Computed properties of VTaO2Se2 (Cmmm)

VTaO2Se2 was modelled from VNbO2Se2 (Cmmm; itself made from VO2 by substitution) by replacing Nb by Ta.

Method
The geometry is from PBEsol (VASP, 520 eV cutoff) under symmetry constraints. Single-point runs followed with r2SCAN (VASP). Values from the machine-learned potential MACE-MPA-0 follow a separate relaxation.

Computing times, on virtual CPUs of a shared server
Method | k-points | One run
PBEsol (VASP) | 6×6×6 | 3.4 min on 16 CPUs
r2SCAN (VASP) | 6×6×6 | 7.1 min on 16 CPUs
HSE06 (VASP) | 3×3×3 | 49 min on 16 CPUs
MACE-MPA-0 | n/a | under 1 s on 1 CPU
One run is the wall time to compute the 12-atom cell from scratch, at fixed geometry with those k-points, plus any analysis of its bands, orbitals and charges, which differs between methods.

A machine-learned potential finds that this structure, once disturbed, distorts and gains at least 25 meV per atom. The density of states is a broadened average over interpolated bands, and can be 20% or more from the value at the Fermi level itself. Bulk VTaO2Se2 was computed with one antiparallel order, which can lower its symmetry. At its relaxed geometry under PBEsol, the parallel order ends about 35 meV per magnetic atom higher, and no other order was tried. A review of the runs doubts the density of states, as the average over energy may be far from the value at the Fermi level itself, and can even change the other way.

Structure
data_VTaO2Se2
_symmetry_space_group_name_H-M 'Cmmm'
_symmetry_Int_Tables_number 65
_cell_length_a 6.578
_cell_length_b 8.828
_cell_length_c 3.174
_cell_angle_alpha 90
_cell_angle_beta 90
_cell_angle_gamma 90
loop_
_atom_site_label
_atom_site_fract_x
_atom_site_fract_y
_atom_site_fract_z
O1 0.1908 0 0.5
V1 0 0.5 0.5
Se1 0 0.2886 0
Ta1 0 0 0

Properties
Formation energy (eV/atom): PBEsol gives −1.520
Volume per atom (Å³): PBEsol gives 15.36, MACE-MPA-0 gives 17.00
Bulk modulus (GPa): MACE-MPA-0 gives 76
Density of states within 0.4 eV of E_F (states/eV per atom): PBEsol gives 0.53, r2SCAN gives 0.42

It has no band gap in PBEsol.

Stability
At 0 K, MACE-MPA-0 finds it unstable, with imaginary vibration at the zone centre (down to 69i cm⁻¹).